Relaxed structures: Mg3Cd3Se2Te4

In Mg3Cd3Se2Te4, one Mg atom in 9 (site 2 of 3) was replaced by Na, Zn or In. All runs used one cell of 36 atoms, in which the atoms and the lattice relaxed.

Na substituting for Mg (site 2 of 3) in Mg3Cd3Se2Te4 (P3m1), 1 in 9, relaxed in r2SCAN (VASP):
{"group": "P31m", "cell": {"a": 7.746, "c": 22.265}, "sites": [["Cd", "1a", 0, 0, 0.017], ["Cd", "1a", 0, 0, 0.6574], ["Cd", "2b", "1/3", "2/3", 0.0133], ["Cd", "2b", "1/3", "2/3", 0.6635], ["Cd", "3c", 0, 0.3293, 0.8382], ["Mg", "2b", "1/3", "2/3", 0.3385], ["Mg", "3c", 0, 0.3312, 0.4847], ["Mg", "3c", 0, 0.3369, 0.1644], ["Na", "1a", 0, 0, 0.3413], ["Se", "1a", 0, 0, 0.1355], ["Se", "1a", 0, 0, 0.4656], ["Se", "2b", "1/3", "2/3", 0.1318], ["Se", "2b", "1/3", "2/3", 0.4551], ["Te", "1a", 0, 0, 0.7862], ["Te", "2b", "1/3", "2/3", 0.7905], ["Te", "3c", 0, 0.3307, 0.9646], ["Te", "3c", 0, 0.3381, 0.6132], ["Te", "3c", 0, 0.3508, 0.2887]]}

Na substituting for Mg (site 2 of 3) in Mg3Cd3Se2Te4 (P3m1), 1 in 9, relaxed in PBEsol (VASP):
{"group": "P31m", "cell": {"a": 7.704, "c": 22.091}, "sites": [["Cd", "1a", 0, 0, 0.016], ["Cd", "1a", 0, 0, 0.6578], ["Cd", "2b", "1/3", "2/3", 0.0121], ["Cd", "2b", "1/3", "2/3", 0.6644], ["Cd", "3c", 0, 0.671, 0.8379], ["Mg", "2b", "1/3", "2/3", 0.3385], ["Mg", "3c", 0, 0.6632, 0.1629], ["Mg", "3c", 0, 0.6678, 0.4856], ["Na", "1a", 0, 0, 0.3425], ["Se", "1a", 0, 0, 0.1345], ["Se", "1a", 0, 0, 0.4676], ["Se", "2b", "1/3", "2/3", 0.1306], ["Se", "2b", "1/3", "2/3", 0.4559], ["Te", "1a", 0, 0, 0.7863], ["Te", "2b", "1/3", "2/3", 0.7911], ["Te", "3c", 0, 0.6503, 0.288], ["Te", "3c", 0, 0.6616, 0.6146], ["Te", "3c", 0, 0.6694, 0.9643]]}

Zn substituting for Mg (site 2 of 3) in Mg3Cd3Se2Te4 (P3m1), 1 in 9, relaxed in r2SCAN (VASP):
{"group": "P31m", "cell": {"a": 7.754, "c": 21.903}, "sites": [["Cd", "1a", 0, 0, 0.3394], ["Cd", "1a", 0, 0, 0.9855], ["Cd", "2b", "1/3", "2/3", 0.3414], ["Cd", "2b", "1/3", "2/3", 0.9836], ["Cd", "3c", 0, 0.6653, 0.1627], ["Mg", "2b", "1/3", "2/3", 0.6627], ["Mg", "3c", 0, 0.6678, 0.5179], ["Mg", "3c", 0, 0.6688, 0.8333], ["Se", "1a", 0, 0, 0.5495], ["Se", "1a", 0, 0, 0.8639], ["Se", "2b", "1/3", "2/3", 0.5458], ["Se", "2b", "1/3", "2/3", 0.8618], ["Te", "1a", 0, 0, 0.2102], ["Te", "2b", "1/3", "2/3", 0.2117], ["Te", "3c", 0, 0.6654, 0.0331], ["Te", "3c", 0, 0.6682, 0.3897], ["Te", "3c", 0, 0.6787, 0.705], ["Zn", "1a", 0, 0, 0.6624]]}

Zn substituting for Mg (site 2 of 3) in Mg3Cd3Se2Te4 (P3m1), 1 in 9, relaxed in PBEsol (VASP):
{"group": "P31m", "cell": {"a": 7.721, "c": 21.676}, "sites": [["Cd", "1a", 0, 0, 0.0135], ["Cd", "1a", 0, 0, 0.6611], ["Cd", "2b", "1/3", "2/3", 0.0157], ["Cd", "2b", "1/3", "2/3", 0.659], ["Cd", "3c", 0, 0.6652, 0.837], ["Mg", "2b", "1/3", "2/3", 0.3371], ["Mg", "3c", 0, 0.6679, 0.4821], ["Mg", "3c", 0, 0.6688, 0.1655], ["Se", "1a", 0, 0, 0.1353], ["Se", "1a", 0, 0, 0.4511], ["Se", "2b", "1/3", "2/3", 0.1378], ["Se", "2b", "1/3", "2/3", 0.4552], ["Te", "1a", 0, 0, 0.7905], ["Te", "2b", "1/3", "2/3", 0.7888], ["Te", "3c", 0, 0.6653, 0.9668], ["Te", "3c", 0, 0.6683, 0.6115], ["Te", "3c", 0, 0.6804, 0.2949], ["Zn", "1a", 0, 0, 0.3377]]}

In substituting for Mg (site 2 of 3) in Mg3Cd3Se2Te4 (P3m1), 1 in 9, relaxed in r2SCAN (VASP):
{"group": "P31m", "cell": {"a": 7.797, "c": 22.109}, "sites": [["Cd", "1a", 0, 0, 0.0152], ["Cd", "1a", 0, 0, 0.6601], ["Cd", "2b", "1/3", "2/3", 0.0126], ["Cd", "2b", "1/3", "2/3", 0.6626], ["Cd", "3c", 0, 0.6684, 0.8373], ["In", "1a", 0, 0, 0.3344], ["Mg", "2b", "1/3", "2/3", 0.3398], ["Mg", "3c", 0, 0.6639, 0.1616], ["Mg", "3c", 0, 0.665, 0.4873], ["Se", "1a", 0, 0, 0.1364], ["Se", "1a", 0, 0, 0.4605], ["Se", "2b", "1/3", "2/3", 0.1334], ["Se", "2b", "1/3", "2/3", 0.4558], ["Te", "1a", 0, 0, 0.7887], ["Te", "2b", "1/3", "2/3", 0.7906], ["Te", "3c", 0, 0.647, 0.2892], ["Te", "3c", 0, 0.6649, 0.6138], ["Te", "3c", 0, 0.6684, 0.9658]]}

In substituting for Mg (site 2 of 3) in Mg3Cd3Se2Te4 (P3m1), 1 in 9, relaxed in PBEsol (VASP):
{"group": "P31m", "cell": {"a": 7.772, "c": 21.822}, "sites": [["Cd", "1a", 0, 0, 0.0144], ["Cd", "1a", 0, 0, 0.661], ["Cd", "2b", "1/3", "2/3", 0.0122], ["Cd", "2b", "1/3", "2/3", 0.662], ["Cd", "3c", 0, 0.6675, 0.8369], ["In", "1a", 0, 0, 0.3332], ["Mg", "2b", "1/3", "2/3", 0.3405], ["Mg", "3c", 0, 0.6647, 0.1603], ["Mg", "3c", 0, 0.6653, 0.4865], ["Se", "1a", 0, 0, 0.1362], ["Se", "1a", 0, 0, 0.4588], ["Se", "2b", "1/3", "2/3", 0.1337], ["Se", "2b", "1/3", "2/3", 0.4574], ["Te", "1a", 0, 0, 0.79], ["Te", "2b", "1/3", "2/3", 0.7909], ["Te", "3c", 0, 0.6492, 0.2898], ["Te", "3c", 0, 0.6661, 0.6146], ["Te", "3c", 0, 0.668, 0.9662]]}
